Relaxed structures: Sn5S3Se7

In Sn5S3Se7, every Sn atom was replaced by Ge or Hf. Each began in the structure of Sn5S3Se7, and the atoms and the lattice relaxed within its symmetry.

Sn5S3Se7 (P3m1), relaxed in rev-vdW-DF2 (Quantum ESPRESSO):
{"group": "P3m1", "cell": {"a": 3.814, "c": 30.253}, "sites": [["S", "1b", "1/3", "2/3", 0.2559], ["S", "1b", "1/3", "2/3", 0.4522], ["S", "1c", "2/3", "1/3", 0.5431], ["Se", "1b", "1/3", "2/3", 0.0554], ["Se", "1b", "1/3", "2/3", 0.6442], ["Se", "1b", "1/3", "2/3", 0.8499], ["Se", "1c", "2/3", "1/3", 0.1547], ["Se", "1c", "2/3", "1/3", 0.3512], ["Se", "1c", "2/3", "1/3", 0.7432], ["Se", "1c", "2/3", "1/3", 0.9486], ["Sn", "1a", 0, 0, 0.002], ["Sn", "1a", 0, 0, 0.2078], ["Sn", "1a", 0, 0, 0.4042], ["Sn", "1a", 0, 0, 0.591], ["Sn", "1a", 0, 0, 0.7965]]}

Sn5S3Se7 (P3m1), relaxed in LDA (VASP):
{"group": "P3m1", "cell": {"a": 3.758, "c": 29.171}, "sites": [["S", "1b", "1/3", "2/3", 0.2569], ["S", "1b", "1/3", "2/3", 0.4535], ["S", "1c", "2/3", "1/3", 0.5419], ["Se", "1b", "1/3", "2/3", 0.0568], ["Se", "1b", "1/3", "2/3", 0.6456], ["Se", "1b", "1/3", "2/3", 0.8515], ["Se", "1c", "2/3", "1/3", 0.153], ["Se", "1c", "2/3", "1/3", 0.3498], ["Se", "1c", "2/3", "1/3", 0.742], ["Se", "1c", "2/3", "1/3", 0.9473], ["Sn", "1a", 0, 0, 0.002], ["Sn", "1a", 0, 0, 0.2075], ["Sn", "1a", 0, 0, 0.4042], ["Sn", "1a", 0, 0, 0.5911], ["Sn", "1a", 0, 0, 0.7967]]}

Sn5S3Se7 (P3m1), relaxed in optB88-vdW (CP2K):
{"group": "P3m1", "cell": {"a": 3.889, "c": 30.082}, "sites": [["S", "1b", "1/3", "2/3", 0.2583], ["S", "1b", "1/3", "2/3", 0.4537], ["S", "1c", "2/3", "1/3", 0.5402], ["Se", "1b", "1/3", "2/3", 0.0565], ["Se", "1b", "1/3", "2/3", 0.6423], ["Se", "1b", "1/3", "2/3", 0.8496], ["Se", "1c", "2/3", "1/3", 0.156], ["Se", "1c", "2/3", "1/3", 0.3516], ["Se", "1c", "2/3", "1/3", 0.7418], ["Se", "1c", "2/3", "1/3", 0.9487], ["Sn", "1a", 0, 0, 0.0026], ["Sn", "1a", 0, 0, 0.2095], ["Sn", "1a", 0, 0, 0.4051], ["Sn", "1a", 0, 0, 0.5887], ["Sn", "1a", 0, 0, 0.7956]]}

Ge5S3Se7 (P3m1), relaxed in LDA (VASP):
{"group": "P3m1", "cell": {"a": 3.515, "c": 29.086}, "sites": [["Ge", "1a", 0, 0, 0.0021], ["Ge", "1a", 0, 0, 0.2084], ["Ge", "1a", 0, 0, 0.4048], ["Ge", "1a", 0, 0, 0.59], ["Ge", "1a", 0, 0, 0.7962], ["S", "1b", "1/3", "2/3", 0.2554], ["S", "1b", "1/3", "2/3", 0.4518], ["S", "1c", "2/3", "1/3", 0.5432], ["Se", "1b", "1/3", "2/3", 0.0546], ["Se", "1b", "1/3", "2/3", 0.6422], ["Se", "1b", "1/3", "2/3", 0.8489], ["Se", "1c", "2/3", "1/3", 0.1563], ["Se", "1c", "2/3", "1/3", 0.3529], ["Se", "1c", "2/3", "1/3", 0.7437], ["Se", "1c", "2/3", "1/3", 0.9494]]}

Ge5S3Se7 (P3m1), relaxed in optB88-vdW (CP2K):
{"group": "P3m1", "cell": {"a": 3.628, "c": 30.075}, "sites": [["Ge", "1a", 0, 0, 0.0026], ["Ge", "1a", 0, 0, 0.21], ["Ge", "1a", 0, 0, 0.4054], ["Ge", "1a", 0, 0, 0.588], ["Ge", "1a", 0, 0, 0.7955], ["S", "1b", "1/3", "2/3", 0.2564], ["S", "1b", "1/3", "2/3", 0.4517], ["S", "1c", "2/3", "1/3", 0.5419], ["Se", "1b", "1/3", "2/3", 0.0542], ["Se", "1b", "1/3", "2/3", 0.6392], ["Se", "1b", "1/3", "2/3", 0.8472], ["Se", "1c", "2/3", "1/3", 0.1589], ["Se", "1c", "2/3", "1/3", 0.3544], ["Se", "1c", "2/3", "1/3", 0.7439], ["Se", "1c", "2/3", "1/3", 0.9508]]}

Hf5S3Se7 (P3m1), relaxed in LDA (VASP):
{"group": "P3m1", "cell": {"a": 3.634, "c": 29.533}, "sites": [["Hf", "1a", 0, 0, 0.0016], ["Hf", "1a", 0, 0, 0.2063], ["Hf", "1a", 0, 0, 0.4039], ["Hf", "1a", 0, 0, 0.593], ["Hf", "1a", 0, 0, 0.7978], ["S", "1b", "1/3", "2/3", 0.2531], ["S", "1b", "1/3", "2/3", 0.4507], ["S", "1c", "2/3", "1/3", 0.5462], ["Se", "1b", "1/3", "2/3", 0.0553], ["Se", "1b", "1/3", "2/3", 0.6475], ["Se", "1b", "1/3", "2/3", 0.8515], ["Se", "1c", "2/3", "1/3", 0.1518], ["Se", "1c", "2/3", "1/3", 0.3494], ["Se", "1c", "2/3", "1/3", 0.7441], ["Se", "1c", "2/3", "1/3", 0.9478]]}

Hf5S3Se7 (P3m1), relaxed in r2SCAN+rVV10 (VASP):
{"group": "P3m1", "cell": {"a": 3.711, "c": 30.552}, "sites": [["Hf", "1a", 0, 0, 0.0017], ["Hf", "1a", 0, 0, 0.2068], ["Hf", "1a", 0, 0, 0.404], ["Hf", "1a", 0, 0, 0.5925], ["Hf", "1a", 0, 0, 0.7975], ["S", "1b", "1/3", "2/3", 0.2517], ["S", "1b", "1/3", "2/3", 0.4489], ["S", "1c", "2/3", "1/3", 0.5476], ["Se", "1b", "1/3", "2/3", 0.0531], ["Se", "1b", "1/3", "2/3", 0.6447], ["Se", "1b", "1/3", "2/3", 0.849], ["Se", "1c", "2/3", "1/3", 0.1546], ["Se", "1c", "2/3", "1/3", 0.3518], ["Se", "1c", "2/3", "1/3", 0.746], ["Se", "1c", "2/3", "1/3", 0.9502]]}

Ge5S3Se7 (P3m1), held on the lattice of Sn5S3Se7, relaxed in rev-vdW-DF2 (Quantum ESPRESSO):
{"group": "P3m1", "cell": {"a": 3.815, "c": 30.251}, "sites": [["Ge", "1a", 0, 0, 0.1438], ["Ge", "1a", 0, 0, 0.4668], ["Ge", "1a", 0, 0, 0.6155], ["Ge", "1a", 0, 0, 0.7995], ["Ge", "1a", 0, 0, 0.976], ["S", "1b", "1/3", "2/3", 0.186], ["S", "1b", "1/3", "2/3", 0.5117], ["S", "1c", "2/3", "1/3", 0.5708], ["Se", "1b", "1/3", "2/3", 0.0263], ["Se", "1b", "1/3", "2/3", 0.6629], ["Se", "1b", "1/3", "2/3", 0.8491], ["Se", "1c", "2/3", "1/3", 0.0934], ["Se", "1c", "2/3", "1/3", 0.4198], ["Se", "1c", "2/3", "1/3", 0.7509], ["Se", "1c", "2/3", "1/3", 0.9276]]}

Ge5S3Se7 (P3m1), held on the lattice of Sn5S3Se7, relaxed in LDA (VASP):
{"group": "P3m1", "cell": {"a": 3.758, "c": 29.163}, "sites": [["Ge", "1a", 0, 0, 0.1411], ["Ge", "1a", 0, 0, 0.4716], ["Ge", "1a", 0, 0, 0.621], ["Ge", "1a", 0, 0, 0.7976], ["Ge", "1a", 0, 0, 0.9702], ["S", "1b", "1/3", "2/3", 0.1842], ["S", "1b", "1/3", "2/3", 0.5176], ["S", "1c", "2/3", "1/3", 0.5756], ["Se", "1b", "1/3", "2/3", 0.0211], ["Se", "1b", "1/3", "2/3", 0.6706], ["Se", "1b", "1/3", "2/3", 0.8496], ["Se", "1c", "2/3", "1/3", 0.0896], ["Se", "1c", "2/3", "1/3", 0.4237], ["Se", "1c", "2/3", "1/3", 0.7474], ["Se", "1c", "2/3", "1/3", 0.9191]]}

Ge5S3Se7 (P3m1), held on the lattice of Sn5S3Se7, relaxed in optB88-vdW (CP2K):
{"group": "P3m1", "cell": {"a": 3.889, "c": 30.08}, "sites": [["Ge", "1a", 0, 0, 0.1448], ["Ge", "1a", 0, 0, 0.4657], ["Ge", "1a", 0, 0, 0.617], ["Ge", "1a", 0, 0, 0.8003], ["Ge", "1a", 0, 0, 0.9737], ["S", "1b", "1/3", "2/3", 0.1879], ["S", "1b", "1/3", "2/3", 0.5118], ["S", "1c", "2/3", "1/3", 0.5714], ["Se", "1b", "1/3", "2/3", 0.0247], ["Se", "1b", "1/3", "2/3", 0.6654], ["Se", "1b", "1/3", "2/3", 0.8523], ["Se", "1c", "2/3", "1/3", 0.0928], ["Se", "1c", "2/3", "1/3", 0.418], ["Se", "1c", "2/3", "1/3", 0.7511], ["Se", "1c", "2/3", "1/3", 0.9231]]}
